Relaxed structures: MnFeNi

One point defect at a time was put into MnFeNi: Fe-on-Mn antisite; Fe vacancy; Ni vacancy. The perfect cell has 27 atoms. Its lattice was held, and the atoms relaxed.

A neutral Fe-on-Mn antisite in MnFeNi (P3m1), 27-atom cell, spin-polarized, relaxed in PBEsol (VASP) (doubtful):
{"group": "R3m", "cell": {"a": 7.284, "c": 17.935}, "sites": [["Fe", "3a", 0, 0, 0.0034], ["Fe", "9b", 0.2209, 0.4418, 0.7749], ["Fe", "9b", 0.2216, 0.1108, 0.7739], ["Fe", "9b", 0.2222, 0.4443, 0.1083], ["Mn", "3a", 0, 0, 0.3368], ["Mn", "3a", 0, 0, 0.6696], ["Mn", "18c", 0.0002, 0.3342, 0.3363], ["Ni", "9b", 0.1107, 0.5553, 0.5555], ["Ni", "9b", 0.1109, 0.5554, 0.2222], ["Ni", "9b", 0.1111, 0.2222, 0.2226]]}
